Relaxed structures: ThTl2Au2Te4

In ThTl2Au2Te4, one Tl atom in 8 was replaced by Zn, Cd or Pb. All runs used one cell of 36 atoms, in which the atoms and the lattice relaxed.

ThTl2Au2Te4 (C2/m), relaxed in PBEsol:
{"group": "C2/m", "cell": {"a": 16.738, "b": 4.54, "c": 8.261, "beta": 115.42}, "sites": [["Au", "4i", 0.1521, 0.5, 0.0754], ["Te", "4i", 0.0156, 0.5, 0.7472], ["Te", "4i", 0.2063, 0, 0.2674], ["Th", "2a", 0, 0, 0], ["Tl", "4i", 0.1295, 0, 0.5972]]}

ThTl2Au2Te4 (C2/m), relaxed in r2SCAN:
{"group": "C2/m", "cell": {"a": 16.403, "b": 4.54, "c": 8.464, "beta": 110.54}, "sites": [["Au", "4i", 0.1579, 0.5, 0.0278], ["Te", "4i", 0.0141, 0.5, 0.7457], ["Te", "4i", 0.2036, 0, 0.2174], ["Th", "2a", 0, 0, 0], ["Tl", "4i", 0.1369, 0, 0.5887]]}

Pb substituting for Tl in ThTl2Au2Te4 (C2/m), 1 in 8, relaxed in PBEsol:
36
Lattice="0 9.1211 0 3.423 -4.5606 -7.5413 -13.4256 0 -6.5201" pbc="T T T"
Te -7.506 -0.001 -12.118
Te -7.506 4.562 -12.118
Tl -5.081 -2.28 -11.479
Tl -5.107 2.28 -11.437
Tl -9.91 0.002 -9.625
Tl -9.91 4.559 -9.625
Te -7.469 -2.28 -9.043
Te -7.503 2.28 -8.979
Te -3.739 0.08 -8.935
Te -3.739 4.481 -8.935
Te -12.346 2.28 -8.451
Te -12.347 6.841 -8.439
Au 1.085 2.28 -8.12
Au 1.124 -2.28 -8.019
Au -7.19 -0.016 -7.603
Au -7.19 4.577 -7.603
Th 3.397 -4.557 -7.547
Th 3.397 -0.004 -7.547
Th -4.945 -2.28 -7.093
Th -4.988 2.28 -6.994
Au -2.824 0.012 -6.396
Au -2.824 4.549 -6.396
Au -11.219 2.28 -5.994
Au -11.221 6.841 -5.987
Te 2.247 2.28 -5.674
Te 2.289 -2.28 -5.603
Te -6.134 -0.058 -5.117
Te -6.134 4.619 -5.117
Te -2.501 2.28 -4.964
Te -2.446 6.841 -5.009
Tl -0.055 0.031 -4.412
Tl -0.055 4.53 -4.412
Pb -4.697 6.841 -2.753
Tl -4.989 2.28 -2.661
Te -2.58 0.032 -1.96
Te -2.58 4.528 -1.96
